Relaxed structures: CdZn3O4

One point defect at a time was put into CdZn3O4: O vacancy (site 3 of 4); Zn interstitial; Li interstitial. The perfect cell has 32 atoms. Its lattice was held, and the atoms relaxed.

CdZn3O4 (P3m1), relaxed in PBEsol (VASP):
{"group": "P3m1", "cell": {"a": 3.299, "c": 10.905}, "sites": [["Cd", "1c", "2/3", "1/3", 0.4933], ["O", "1b", "1/3", "2/3", 0.0549], ["O", "1b", "1/3", "2/3", 0.5844], ["O", "1c", "2/3", "1/3", 0.2912], ["O", "1c", "2/3", "1/3", 0.8186], ["Zn", "1b", "1/3", "2/3", 0.2354], ["Zn", "1b", "1/3", "2/3", 0.7627], ["Zn", "1c", "2/3", "1/3", 0.9989]]}

A neutral O vacancy (site 3 of 4) in CdZn3O4 (P3m1), 32-atom cell, relaxed in PBEsol (VASP):
{"group": "P3m1", "cell": {"a": 6.598, "c": 10.905}, "sites": [["Cd", "1b", "1/3", "2/3", 0.4997], ["Cd", "3d", 0.3307, 0.1654, 0.5112], ["O", "1a", 0, 0, 0.4153], ["O", "1b", "1/3", "2/3", 0.1826], ["O", "1b", "1/3", "2/3", 0.7043], ["O", "3d", 0, 0.5, 0.9447], ["O", "3d", 0.3252, 0.1626, 0.7144], ["O", "3d", 0.3306, 0.1653, 0.1753], ["O", "3d", 0.5034, 0.0068, 0.4148], ["Zn", "1a", 0, 0, 0.2374], ["Zn", "1a", 0, 0, 0.7947], ["Zn", "1b", "1/3", "2/3", 0.0021], ["Zn", "3d", 0.0021, 0.5011, 0.7632], ["Zn", "3d", 0.3213, 0.1606, 0.9946], ["Zn", "3d", 0.5014, 0.0028, 0.2356]]}

A neutral Zn interstitial in CdZn3O4 (P3m1), 32-atom cell, relaxed in PBEsol (VASP):
33
Lattice="6.5984 0 0 -3.2992 5.7144 0 0 0 10.9046" pbc="T T T"
O -0.014 1.853 1.926
O 3.395 1.865 1.931
O 1.701 4.824 1.926
O -1.588 4.742 1.984
Zn 1.695 1.049 2.384
Zn 0.161 3.732 2.361
Zn 3.252 3.745 2.384
Zn 4.984 0.947 2.668
Zn -1.575 4.734 4.097
O 1.677 0.938 4.368
O 0.046 3.798 4.361
O 3.339 3.816 4.368
O 4.902 0.995 4.584
Cd 0.012 1.966 5.461
Cd 3.221 1.965 5.524
Cd 1.616 4.744 5.461
Cd -2.393 5.207 6.428
O 3.376 1.876 7.745
O 0.11 1.89 7.754
O 1.73 4.697 7.754
Zn 5.043 0.913 8.242
Zn 0.128 3.751 8.408
O -1.554 4.722 8.373
Zn 1.764 1.028 8.499
Zn 3.305 3.696 8.499
O 5.015 0.93 10.22
O 0.106 3.764 10.418
O 1.719 0.968 10.453
O 3.333 3.764 10.453
Zn -1.57 4.731 10.813
Zn 3.425 1.847 10.891
Zn 0.014 1.86 10.867
Zn 1.709 4.795 10.867

A neutral Li interstitial in CdZn3O4 (P3m1), 32-atom cell, relaxed in PBEsol (VASP):
{"group": "P3m1", "cell": {"a": 6.598, "c": 10.905}, "sites": [["Cd", "1a", 0, 0, 0.5005], ["Cd", "3d", 0.507, 0.0139, 0.5221], ["Li", "1b", "1/3", "2/3", 0.3645], ["O", "1a", 0, 0, 0.1794], ["O", "1a", 0, 0, 0.7068], ["O", "1c", "2/3", "1/3", 0.4181], ["O", "1c", "2/3", "1/3", 0.9561], ["O", "3d", 0.0034, 0.5017, 0.187], ["O", "3d", 0.1669, 0.3338, 0.9506], ["O", "3d", 0.1751, 0.3503, 0.4163], ["O", "3d", 0.5005, 0.0011, 0.7209], ["Zn", "1a", 0, 0, 0.9966], ["Zn", "1c", "2/3", "1/3", 0.2408], ["Zn", "1c", "2/3", "1/3", 0.7756], ["Zn", "3d", 0.0014, 0.5007, 0.0045], ["Zn", "3d", 0.1609, 0.3218, 0.2335], ["Zn", "3d", 0.1647, 0.3293, 0.7687]]}
